Relaxed structures: TaZrCrRu

In TaZrCrRu, every Ta atom was replaced by Ti, V or Mo. Each began in the structure of TaZrCrRu, and the atoms and the lattice relaxed within its symmetry.

TaZrCrRu (P4mm), spin-polarized, relaxed in OFR2 (VASP):
{"group": "P4mm", "cell": {"a": 3.148, "c": 6.401}, "sites": [["Cr", "1b", 0.5, 0.5, 0.2271], ["Ru", "1b", 0.5, 0.5, 0.7522], ["Ta", "1a", 0, 0, 0.9975], ["Zr", "1a", 0, 0, 0.4854]]}

TaZrCrRu (P4mm), spin-polarized, relaxed in WC (SIESTA):
{"group": "P4mm", "cell": {"a": 3.144, "c": 6.396}, "sites": [["Cr", "1b", 0.5, 0.5, 0.2275], ["Ru", "1b", 0.5, 0.5, 0.7516], ["Ta", "1a", 0, 0, 0.9983], ["Zr", "1a", 0, 0, 0.4848]]}

TiZrCrRu (P4mm), spin-polarized, relaxed in PBEsol (our DFT code):
{"group": "P4mm", "cell": {"a": 3.111, "c": 6.319}, "sites": [["Cr", "1b", 0.5, 0.5, 0.2265], ["Ru", "1b", 0.5, 0.5, 0.7556], ["Ti", "1a", 0, 0, 0.9918], ["Zr", "1a", 0, 0, 0.4882]]}

TiZrCrRu (P4mm), spin-polarized, relaxed in OFR2 (VASP):
{"group": "P4mm", "cell": {"a": 3.134, "c": 6.366}, "sites": [["Cr", "1b", 0.5, 0.5, 0.2265], ["Ru", "1b", 0.5, 0.5, 0.7563], ["Ti", "1a", 0, 0, 0.9888], ["Zr", "1a", 0, 0, 0.4907]]}

VZrCrRu (P4mm), spin-polarized, relaxed in PBEsol (our DFT code):
{"group": "P4mm", "cell": {"a": 3.042, "c": 6.266}, "sites": [["Cr", "1b", 0.5, 0.5, 0.2149], ["Ru", "1b", 0.5, 0.5, 0.7639], ["V", "1a", 0, 0, 0.999], ["Zr", "1a", 0, 0, 0.4844]]}

VZrCrRu (P4mm), spin-polarized, relaxed in OFR2 (VASP):
{"group": "P4mm", "cell": {"a": 3.059, "c": 6.28}, "sites": [["Cr", "1b", 0.5, 0.5, 0.2148], ["Ru", "1b", 0.5, 0.5, 0.7641], ["V", "1a", 0, 0, 0.9982], ["Zr", "1a", 0, 0, 0.485]]}

MoZrCrRu (P4mm), relaxed in PBEsol (our DFT code):
{"group": "P4mm", "cell": {"a": 3.091, "c": 6.329}, "sites": [["Cr", "1b", 0.5, 0.5, 0.2192], ["Mo", "1a", 0, 0, 0.0042], ["Ru", "1b", 0.5, 0.5, 0.7527], ["Zr", "1a", 0, 0, 0.486]]}

MoZrCrRu (P4mm), relaxed in OFR2 (VASP):
{"group": "P4mm", "cell": {"a": 3.1, "c": 6.345}, "sites": [["Cr", "1b", 0.5, 0.5, 0.2185], ["Mo", "1a", 0, 0, 0.0045], ["Ru", "1b", 0.5, 0.5, 0.7532], ["Zr", "1a", 0, 0, 0.4859]]}

MoZrCrRu (P4mm), relaxed in HSE06 (our DFT code):
{"group": "P4mm", "cell": {"a": 3.104, "c": 6.341}, "sites": [["Cr", "1b", 0.5, 0.5, 0.2173], ["Mo", "1a", 0, 0, 0.0047], ["Ru", "1b", 0.5, 0.5, 0.7536], ["Zr", "1a", 0, 0, 0.4867]]}

MoZrCrRu (P4mm), relaxed in WC (SIESTA):
{"group": "P4mm", "cell": {"a": 3.101, "c": 6.349}, "sites": [["Cr", "1b", 0.5, 0.5, 0.2197], ["Mo", "1a", 0, 0, 0.0049], ["Ru", "1b", 0.5, 0.5, 0.752], ["Zr", "1a", 0, 0, 0.4856]]}

VZrCrRu (P4mm), held on the lattice of TaZrCrRu, spin-polarized, relaxed in r2SCAN (our DFT code) (doubtful):
{"group": "P4mm", "cell": {"a": 3.164, "c": 6.464}, "sites": [["Cr", "1b", 0.5, 0.5, 0.2173], ["Ru", "1b", 0.5, 0.5, 0.7643], ["V", "1a", 0, 0, 0.9889], ["Zr", "1a", 0, 0, 0.4917]]}

VZrCrRu (P4mm), held on the lattice of TaZrCrRu, spin-polarized, relaxed in PBEsol (our DFT code):
{"group": "P4mm", "cell": {"a": 3.136, "c": 6.38}, "sites": [["Cr", "1b", 0.5, 0.5, 0.214], ["Ru", "1b", 0.5, 0.5, 0.7636], ["V", "1a", 0, 0, 0.9977], ["Zr", "1a", 0, 0, 0.4869]]}

VZrCrRu (P4mm), held on the lattice of TaZrCrRu, spin-polarized, relaxed in OFR2 (VASP) (doubtful):
{"group": "P4mm", "cell": {"a": 3.148, "c": 6.401}, "sites": [["Cr", "1b", 0.5, 0.5, 0.2145], ["Ru", "1b", 0.5, 0.5, 0.7643], ["V", "1a", 0, 0, 0.9955], ["Zr", "1a", 0, 0, 0.4879]]}
